Relaxed structures: Ga2AlInAs3Sb

Biaxial strain was applied to Ga2AlInAs3Sb in the (010) plane. Positive strain is tensile. Indices refer to the conventional cell of the ordered crystal (Pmm2). The atoms and the rest of the lattice relaxed, so that the only stress is the imposed one.

Ga2AlInAs3Sb (Pmm2), -1.5% biaxial strain in the (010) plane, relaxed in PBEsol (VASP):
{"group": "Pmm2", "cell": {"a": 4.08, "b": 8.429, "c": 5.79}, "sites": [["Al", "1c", 0.5, 0, 0.4937], ["As", "1a", 0, 0, 0.2552], ["As", "2h", 0.5, 0.2296, 0.756], ["Ga", "2g", 0, 0.2296, 0.9941], ["In", "1d", 0.5, 0.5, 0.5323], ["Sb", "1b", 0, 0.5, 0.2186]]}

Ga2AlInAs3Sb (Pmm2), -3% biaxial strain in the (010) plane, relaxed in PBEsol (VASP):
{"group": "Pmm2", "cell": {"a": 4.018, "b": 8.531, "c": 5.702}, "sites": [["Al", "1c", 0.5, 0, 0.496], ["As", "1a", 0, 0, 0.2535], ["As", "2h", 0.5, 0.23, 0.7536], ["Ga", "2g", 0, 0.2296, 0.9963], ["In", "1d", 0.5, 0.5, 0.5361], ["Sb", "1b", 0, 0.5, 0.2146]]}

Ga2AlInAs3Sb (Pmm2), -4.5% biaxial strain in the (010) plane, relaxed in PBEsol (VASP):
{"group": "Pmm2", "cell": {"a": 3.956, "b": 8.672, "c": 5.614}, "sites": [["Al", "1c", 0.5, 0, 0.4989], ["As", "1a", 0, 0, 0.2512], ["As", "2h", 0.5, 0.2303, 0.7501], ["Ga", "2g", 0, 0.2293, 0.9994], ["In", "1d", 0.5, 0.5, 0.5425], ["Sb", "1b", 0, 0.5, 0.2085]]}

Ga2AlInAs3Sb (Pmm2), -4.5% biaxial strain in the (010) plane, other dimensions held, relaxed in PBEsol (VASP):
{"group": "Pmm2", "cell": {"a": 3.956, "b": 8.347, "c": 5.614}, "sites": [["Al", "1c", 0.5, 0, 0.4942], ["As", "1a", 0, 0, 0.2538], ["As", "2h", 0.5, 0.229, 0.7537], ["Ga", "2g", 0, 0.2294, 0.9961], ["In", "1d", 0.5, 0.5, 0.5385], ["Sb", "1b", 0, 0.5, 0.2139]]}
